Ge6H22N2O6P2 (P21/c)

This crystal was built from C6H22N2O6P2 (P21/c) by replacing C by Ge.

How was it computed?
Our DFT code relaxed the cell in r2SCAN+D3(BJ), with our DFT code's soft PAW datasets, plane waves to 500 eV, Gaussian smearing of 0.02 eV. That geometry also served for G0W0@r2SCAN (VASP).

Computing times, on virtual CPUs of a shared AMD EPYC server
Method | k-points | One run
r2SCAN+D3(BJ) (our DFT code) | 4×2×1 | 56 s on 4 CPUs
r2SCAN+D3(BJ) (VASP) | 4×2×1 | not given
r2SCAN+rVV10 (VASP) | 4×2×1 | not given
TASK (VASP) | 4×2×1 | not given
PBE0 (our DFT code) | 2×1×1 | 50 s on 2 CPUs
HSE06+D3(BJ) (our DFT code) | 3×2×1 | 72 s on 4 CPUs
G0W0@r2SCAN (VASP) | 2×2×1 | not given
One run is the wall time to compute the 76-atom cell from scratch, at fixed geometry with those k-points, plus any analysis of its bands, orbitals and charges, which differs between methods. Semilocal runs correct the energies, forces and stresses of HSE06+D3(BJ) (our DFT code) for a coarse k-mesh, and a single run's time leaves them out.

An atom moved by 1.7 Å as the cell relaxed, so its bonds may not be those that it was built with. The cell's proportions changed by 47% as it relaxed. The G0W0@r2SCAN gap is rough, as its basis and k-mesh aren't fully converged. The formation energy's elemental references include orthorhombic P.

What does the calculation predict?
Method | Band gap (eV) | Formation energy (eV/atom) | Volume per atom (Å³)
r2SCAN+D3(BJ) | 4.16 | −0.515 | 12.34
G0W0@r2SCAN | 6.15 | n/a | n/a

In r2SCAN+D3(BJ) the gap is nearly direct; the valence edge is mainly Ge p; the conduction edge is mainly Ge p and Ge s.

What is known of its stability?
At 0 K, rVV10 in our DFT code finds no imaginary vibration at the zone centre.

Where are the atoms?
data_Ge6H22N2O6P2
_symmetry_space_group_name_H-M 'P21/c'
_symmetry_Int_Tables_number 14
_cell_length_a 6.113
_cell_length_b 8.766
_cell_length_c 17.537
_cell_angle_alpha 90
_cell_angle_beta 93.26
_cell_angle_gamma 90
loop_
_atom_site_label
_atom_site_fract_x
_atom_site_fract_y
_atom_site_fract_z
H1 0.7428 0.0714 0.1903
H2 0.7851 0.2908 0.0993
H3 0.2068 0.3535 0.0733
H4 0.1289 0.1832 0.1813
H5 0.3275 0.4777 0.4535
H6 0.2549 0.8451 0.0576
H7 0.2024 0.1991 0.4315
H8 0.554 0.3144 0.2812
H9 0.1805 0.8556 0.2304
H10 0.6245 0.466 0.2256
H11 0.1312 0.5737 0.161
Ge1 0.6429 0.217 0.1571
Ge2 0.2656 0.2023 0.1124
Ge3 0.1894 0.9989 0.0226
N1 0.662 0.356 0.2433
O1 0.3975 0.1511 0.3219
O2 0.0677 0.3379 0.323
O3 0.0218 0.05 0.3349
P1 0.1795 0.1955 0.3512